Relaxed structures: CsRbY2Se4

One point defect at a time was put into CsRbY2Se4: Se vacancy (site 2 of 2); Y vacancy; Rb-on-Cs antisite. The perfect cell has 32 atoms. Its lattice was held, and the atoms relaxed.

A neutral Se vacancy (site 2 of 2) in CsRbY2Se4 (P-6m2), 32-atom cell, spin-polarized, relaxed in r2SCAN:
{"group": "P3m1", "cell": {"a": 8.461, "c": 16.309}, "sites": [["Cs", "1b", "1/3", "2/3", 0.0001], ["Cs", "3d", 0.3304, 0.1652, 0.0013], ["Rb", "1a", 0, 0, 0.4998], ["Rb", "3d", 0.5001, 0.0003, 0.4998], ["Se", "1a", 0, 0, 0.8395], ["Se", "1b", "1/3", "2/3", 0.3505], ["Se", "1b", "1/3", "2/3", 0.6484], ["Se", "3d", 0, 0.5, 0.1603], ["Se", "3d", 0.3327, 0.1663, 0.3505], ["Se", "3d", "1/3", "1/6", 0.6485], ["Se", "3d", 0.5001, 0.0001, 0.8397], ["Y", "1c", "2/3", "1/3", 0.2557], ["Y", "1c", "2/3", "1/3", 0.7443], ["Y", "3d", 0.1663, 0.3326, 0.2566], ["Y", "3d", 0.1667, 0.3335, 0.744]]}

A neutral Se vacancy (site 2 of 2) in CsRbY2Se4 (P-6m2), 32-atom cell, spin-polarized, relaxed in PBEsol (doubtful):
{"group": "P3m1", "cell": {"a": 8.351, "c": 16.071}, "sites": [["Cs", "1b", "1/3", "2/3", 0.9984], ["Cs", "3d", 0.332, 0.166, 0.9983], ["Rb", "1a", 0, 0, 0.5005], ["Rb", "3d", 0.5014, 0.0028, 0.5017], ["Se", "1a", 0, 0, 0.8415], ["Se", "1b", "1/3", "2/3", 0.3546], ["Se", "1b", "1/3", "2/3", 0.6476], ["Se", "3d", 0.0021, 0.501, 0.1584], ["Se", "3d", 0.33, 0.165, 0.3495], ["Se", "3d", 0.3329, 0.1665, 0.6478], ["Se", "3d", 0.5003, 0.0005, 0.8415], ["Y", "1c", "2/3", "1/3", 0.2544], ["Y", "1c", "2/3", "1/3", 0.7445], ["Y", "3d", 0.1668, 0.3336, 0.7445], ["Y", "3d", 0.1713, 0.3427, 0.258]]}

A neutral Y vacancy in CsRbY2Se4 (P-6m2), 32-atom cell, spin-polarized, relaxed in r2SCAN:
{"group": "P3m1", "cell": {"a": 8.461, "c": 16.309}, "sites": [["Cs", "1c", "2/3", "1/3", 0.9959], ["Cs", "3d", 0.1651, 0.3303, 0.0006], ["Rb", "1b", "1/3", "2/3", 0.5186], ["Rb", "3d", 0.333, 0.1665, 0.4975], ["Se", "1b", "1/3", "2/3", 0.1558], ["Se", "1b", "1/3", "2/3", 0.8388], ["Se", "1c", "2/3", "1/3", 0.35], ["Se", "1c", "2/3", "1/3", 0.6471], ["Se", "3d", 0.1646, 0.3293, 0.6497], ["Se", "3d", 0.192, 0.384, 0.3571], ["Se", "3d", 0.3342, 0.1671, 0.8391], ["Se", "3d", 0.3411, 0.1705, 0.159], ["Y", "1a", 0, 0, 0.7454], ["Y", "3d", 0.5004, 0.0008, 0.7442], ["Y", "3d", 0.5019, 0.0037, 0.2503]]}

A neutral Y vacancy in CsRbY2Se4 (P-6m2), 32-atom cell, spin-polarized, relaxed in PBEsol:
{"group": "P3m1", "cell": {"a": 8.351, "c": 16.071}, "sites": [["Cs", "1a", 0, 0, 0.999], ["Cs", "3d", 0.0042, 0.5021, 0.0011], ["Rb", "1c", "2/3", "1/3", 0.5178], ["Rb", "3d", 0.1675, 0.335, 0.4963], ["Se", "1a", 0, 0, 0.3502], ["Se", "1a", 0, 0, 0.6464], ["Se", "1c", "2/3", "1/3", 0.1535], ["Se", "1c", "2/3", "1/3", 0.8404], ["Se", "3d", 0.0046, 0.5023, 0.6494], ["Se", "3d", 0.1653, 0.3306, 0.1595], ["Se", "3d", 0.1659, 0.3317, 0.8409], ["Se", "3d", 0.526, 0.0519, 0.3557], ["Y", "1b", "1/3", "2/3", 0.7464], ["Y", "3d", 0.3296, 0.1648, 0.2493], ["Y", "3d", 0.3325, 0.1662, 0.7447]]}

A neutral Rb-on-Cs antisite in CsRbY2Se4 (P-6m2), 32-atom cell, relaxed in r2SCAN:
{"group": "P-6m2", "cell": {"a": 8.461, "c": 16.309}, "sites": [["Cs", "3j", 0.5007, 0.0014, 0], ["Rb", "1a", 0, 0, 0], ["Rb", "1f", "2/3", "1/3", 0.5], ["Rb", "3k", 0.167, 0.334, 0.5], ["Se", "2g", 0, 0, 0.3513], ["Se", "2i", "2/3", "1/3", 0.1608], ["Se", "6n", 0.0011, 0.5006, 0.3504], ["Se", "6n", 0.1654, 0.3307, 0.1587], ["Y", "2h", "1/3", "2/3", 0.254], ["Y", "6n", 0.3329, 0.1664, 0.2552]]}

A neutral Rb-on-Cs antisite in CsRbY2Se4 (P-6m2), 32-atom cell, relaxed in PBEsol:
{"group": "P-6m2", "cell": {"a": 8.351, "c": 16.071}, "sites": [["Cs", "3j", 0.5006, 0.0012, 0], ["Rb", "1a", 0, 0, 0], ["Rb", "1f", "2/3", "1/3", 0.5], ["Rb", "3k", 0.167, 0.3339, 0.5], ["Se", "2g", 0, 0, 0.3518], ["Se", "2i", "2/3", "1/3", 0.1592], ["Se", "6n", 0.0011, 0.5006, 0.3509], ["Se", "6n", 0.1655, 0.3309, 0.1573], ["Y", "2h", "1/3", "2/3", 0.2535], ["Y", "6n", 0.3329, 0.1664, 0.2548]]}
